Relaxed structures: ZrSc17As6P9S3

A second Zr atom was put on Sc sites at different distances from the first, in Zr-doped Sc6As2P3S. All runs used one cell of 36 atoms, in which the atoms and the lattice relaxed.

ZrSc17As6P9S3 (P1), relaxed in r2SCAN:
36
Lattice="-1.7466 3.7851 7.3692 -6.5009 1.8918 -7.3673 -8.2477 -5.6772 0.0013" pbc="T T T"
As -9.527 0 -6.127
P -12.591 -1.894 -4.904
Sc -9.998 -1.89 -4.263
S -7.376 1.891 -3.683
Sc -12.993 -0.005 -3.108
Sc -4.745 1.893 -3.107
P -10.405 -3.785 -2.458
P -10.402 -0.001 -2.462
Zr -7.868 -3.787 -1.767
Sc -7.852 -0.004 -1.809
Sc -7.851 3.791 -1.816
As -13.469 -1.891 -1.241
As -5.222 -0.002 -1.243
Sc -10.818 -1.891 -0.641
Sc -2.572 -0.001 -0.643
Sc -10.805 1.892 -0.644
P -8.249 -1.893 0
P -0.001 0.001 0.002
P -8.245 1.892 -0.002
Sc -5.679 -1.893 0.65
Sc -5.683 1.892 0.644
Sc -13.923 -0.001 0.652
As -11.273 0.001 1.246
As -3.03 1.891 1.242
Sc -8.641 -3.78 1.81
Sc -8.644 -0.01 1.807
Sc -8.639 3.79 1.799
P -6.095 0 2.465
P -6.092 3.786 2.462
Sc -11.749 -1.895 3.107
Sc -3.506 0 3.105
S -9.122 -1.893 3.688
S -9.12 1.894 3.683
Sc -6.495 1.896 4.257
P -3.902 1.893 4.906
As -6.957 0 6.131

ZrSc17As6P9S3 (P1), relaxed in PBEsol:
36
Lattice="-1.7251 3.74 7.2774 -6.4214 1.8689 -7.2755 -8.1464 -5.6088 0.0008" pbc="T T T"
P -6.423 1.867 -7.271
As -9.413 0 -6.054
P -12.431 -1.871 -4.844
Sc -9.865 -1.868 -4.202
S -7.286 1.869 -3.638
Sc -12.845 -0.003 -3.075
Sc -4.698 1.87 -3.075
P -10.289 -3.739 -2.429
P -10.282 -0.001 -2.431
Zr -7.769 -3.741 -1.765
Sc -7.757 -0.003 -1.799
Sc -7.756 3.744 -1.804
As -13.301 -1.868 -1.222
As -5.156 -0.002 -1.225
Sc -10.678 -1.869 -0.637
Sc -2.533 0 -0.638
Sc -10.665 1.869 -0.639
P -8.148 -1.867 0.002
P -8.142 1.869 -0.002
Sc -5.616 -1.87 0.643
Sc -13.761 0 0.645
Sc -5.618 1.87 0.639
As -11.138 0.001 1.226
As -2.995 1.869 1.224
Sc -8.535 -3.734 1.799
Sc -8.537 -0.007 1.799
Sc -8.533 3.741 1.792
P -6.013 0 2.433
P -6.01 3.741 2.431
Sc -11.593 -1.871 3.076
Sc -3.453 0 3.073
S -9.01 -1.871 3.64
S -9.008 1.873 3.636
Sc -6.425 1.872 4.198
P -3.861 1.871 4.846
As -6.864 0.001 6.059

Zr2Sc16As6P9S3 (P1), close pair, relaxed in r2SCAN:
36
Lattice="-1.7442 3.7805 7.3662 -6.5017 1.8928 -7.3682 -8.2473 -5.6754 0.0013" pbc="T T T"
As -9.53 -0.004 -6.125
P -12.591 -1.892 -4.906
Sc -9.998 -1.895 -4.255
S -7.379 1.889 -3.686
Sc -12.993 -0.006 -3.11
Sc -4.738 1.892 -3.107
P -10.414 -3.778 -2.464
P -10.401 0 -2.464
Zr -7.884 -3.8 -1.764
Sc -7.849 -0.006 -1.808
Sc -7.846 3.789 -1.822
As -13.466 -1.892 -1.242
As -5.224 -0.004 -1.243
Zr -2.542 0.012 -0.655
Sc -10.818 -1.886 -0.643
Sc -10.808 1.887 -0.646
P -8.25 -1.894 -0.002
P -8.247 1.89 -0.005
P -8.238 5.668 0.007
Sc -13.932 0 0.644
Sc -5.685 1.894 0.642
Sc -5.677 -1.895 0.651
As -11.271 0 1.244
As -3.03 1.896 1.245
Sc -8.634 -3.779 1.81
Sc -8.64 -0.012 1.807
Sc -8.636 3.795 1.79
P -6.091 -0.003 2.461
P -6.088 3.781 2.461
Sc -11.752 -1.893 3.102
Sc -3.507 -0.001 3.108
S -9.121 -1.895 3.685
S -9.116 1.891 3.68
Sc -6.499 1.89 4.251
P -3.901 1.892 4.905
As -6.955 0 6.127

Zr2Sc16As6P9S3 (P1), close pair, relaxed in PBEsol:
36
Lattice="-1.7235 3.7365 7.2752 -6.4233 1.8695 -7.2763 -8.1469 -5.6061 0.0003" pbc="T T T"
As -9.418 -0.008 -6.05
P -12.432 -1.869 -4.846
Sc -9.866 -1.872 -4.196
S -7.29 1.867 -3.641
Sc -12.848 -0.003 -3.078
Sc -4.695 1.87 -3.075
P -10.297 -3.73 -2.436
P -10.283 0 -2.434
Zr -7.781 -3.747 -1.764
Sc -7.759 -0.005 -1.797
Sc -7.755 3.745 -1.809
As -13.301 -1.868 -1.224
As -5.163 -0.004 -1.226
Sc -10.679 -1.864 -0.64
Zr -2.512 0.009 -0.646
Sc -10.669 1.866 -0.642
P -8.151 -1.867 0
P -8.146 1.868 -0.005
P -8.136 5.599 0.01
Sc -5.617 -1.871 0.645
Sc -13.766 0.001 0.639
Sc -5.621 1.87 0.638
As -11.137 0.002 1.224
As -2.996 1.878 1.23
Sc -8.529 -3.733 1.796
Sc -8.534 -0.011 1.798
Sc -8.531 3.743 1.784
P -6.01 -0.001 2.43
P -6.007 3.738 2.43
Sc -11.597 -1.866 3.074
Sc -3.454 0 3.074
S -9.01 -1.872 3.637
S -9.007 1.87 3.633
Sc -6.429 1.868 4.193
P -3.86 1.867 4.842
As -6.863 0.001 6.056

Zr2Sc16As6P9S3 (P-1), middle pair, relaxed in r2SCAN:
{"group": "P-1", "cell": {"a": 8.465, "b": 10.006, "c": 10.013, "alpha": 64.7, "beta": 85.27, "gamma": 64.98}, "sites": [["As", "2i", 0.1116, 0.0565, 0.6109], ["As", "2i", 0.2217, 0.6092, 0.7214], ["As", "2i", 0.4447, 0.724, 0.9444], ["P", "1a", 0, 0, 0], ["P", "2i", 0.1105, 0.5558, 0.1115], ["P", "2i", 0.2231, 0.1112, 0.2214], ["P", "2i", 0.3334, 0.6666, 0.3331], ["P", "2i", 0.443, 0.2227, 0.4455], ["S", "1g", 0, 0.5, 0.5], ["S", "2i", 0.3336, 0.167, 0.8328], ["Sc", "2i", 0.1067, 0.8055, 0.8639], ["Sc", "2i", 0.115, 0.3077, 0.3589], ["Sc", "2i", 0.2181, 0.3603, 0.9754], ["Sc", "2i", 0.2272, 0.861, 0.4686], ["Sc", "2i", 0.3278, 0.9186, 0.0858], ["Sc", "2i", 0.3396, 0.4156, 0.5805], ["Sc", "2i", 0.4403, 0.4727, 0.1972], ["Sc", "2i", 0.4495, 0.9723, 0.692], ["Zr", "2i", 0.0085, 0.7555, 0.2394]]}

Zr2Sc16As6P9S3 (P-1), middle pair, relaxed in PBEsol:
{"group": "P-1", "cell": {"a": 8.359, "b": 9.882, "c": 9.89, "alpha": 64.68, "beta": 85.25, "gamma": 65.02}, "sites": [["As", "2i", 0.1117, 0.0558, 0.6107], ["As", "2i", 0.2217, 0.6096, 0.7214], ["As", "2i", 0.4445, 0.7237, 0.9445], ["P", "1a", 0, 0, 0], ["P", "2i", 0.1111, 0.5551, 0.1108], ["P", "2i", 0.2226, 0.1115, 0.2218], ["P", "2i", 0.334, 0.6663, 0.3332], ["P", "2i", 0.4434, 0.2223, 0.445], ["S", "1g", 0, 0.5, 0.5], ["S", "2i", 0.3339, 0.1668, 0.833], ["Sc", "2i", 0.1061, 0.8058, 0.8645], ["Sc", "2i", 0.115, 0.3085, 0.3594], ["Sc", "2i", 0.2181, 0.3592, 0.9748], ["Sc", "2i", 0.2279, 0.8605, 0.468], ["Sc", "2i", 0.3292, 0.9192, 0.0857], ["Sc", "2i", 0.3386, 0.4147, 0.5808], ["Sc", "2i", 0.4395, 0.4728, 0.1977], ["Sc", "2i", 0.449, 0.9735, 0.6923], ["Zr", "2i", 0.0072, 0.7525, 0.2419]]}

Zr2Sc16As6P9S3 (P1), far pair, relaxed in r2SCAN:
36
Lattice="-1.7501 3.7823 7.3666 -6.5009 1.892 -7.3623 -8.2486 -5.6708 0.0038" pbc="T T T"
P -6.502 1.892 -7.357
As -9.528 -0.003 -6.127
P -12.59 -1.889 -4.896
Sc -10 -1.893 -4.257
S -7.376 -1.884 -3.683
S -7.377 1.891 -3.678
Sc -13.001 -0.004 -3.098
Sc -4.74 1.893 -3.104
P -10.404 -3.78 -2.454
P -10.407 0.002 -2.459
Zr -7.864 -3.78 -1.758
Sc -7.848 0.001 -1.803
Sc -7.849 3.788 -1.815
As -13.468 -1.887 -1.235
As -5.22 0 -1.24
Sc -10.814 -1.885 -0.642
Sc -2.57 -0.001 -0.649
Sc -10.809 1.89 -0.637
P -8.25 -1.888 0.003
P -8.249 1.892 0.001
Sc -5.684 -1.893 0.648
Sc -5.687 1.897 0.641
Sc -13.927 0.001 0.656
As -11.274 0.002 1.248
As -3.032 1.897 1.237
Sc -8.638 -3.777 1.811
Sc -8.638 -0.011 1.811
Sc -8.638 3.792 1.804
P -6.093 0.002 2.466
P -6.093 3.784 2.463
Sc -11.754 -1.886 3.111
Zr -3.544 0.002 3.103
S -9.127 -1.893 3.688
Sc -6.501 1.897 4.258
P -3.908 1.892 4.907
As -6.959 0 6.131

Zr2Sc16As6P9S3 (P1), far pair, relaxed in PBEsol:
36
Lattice="-1.7296 3.7375 7.2758 -6.4211 1.8697 -7.2707 -8.1469 -5.6016 0.0041" pbc="T T T"
P -6.424 1.867 -7.263
As -9.413 -0.007 -6.058
P -12.429 -1.864 -4.836
Sc -9.867 -1.869 -4.197
S -7.285 -1.86 -3.637
S -7.285 1.87 -3.631
Sc -12.852 0.001 -3.066
Sc -4.695 1.871 -3.072
P -10.288 -3.733 -2.424
P -10.287 -0.001 -2.426
Zr -7.766 -3.733 -1.756
Sc -7.755 0.002 -1.793
Sc -7.755 3.743 -1.802
As -13.301 -1.862 -1.215
As -5.154 0 -1.22
Sc -10.675 -1.862 -0.638
Sc -2.531 0.001 -0.641
Sc -10.669 1.867 -0.634
P -8.15 -1.861 0.006
P -8.147 1.871 0.002
Sc -5.621 -1.869 0.644
Sc -5.622 1.874 0.639
Sc -13.766 0.004 0.65
As -11.14 0.003 1.23
As -2.996 1.879 1.216
Sc -8.532 -3.731 1.801
Sc -8.533 -0.008 1.803
Sc -8.534 3.746 1.797
P -6.016 0.002 2.434
P -6.012 3.739 2.433
Sc -11.6 -1.861 3.082
Zr -3.483 0.002 3.071
S -9.015 -1.87 3.642
Sc -6.431 1.872 4.199
P -3.868 1.873 4.851
As -6.867 0.002 6.061
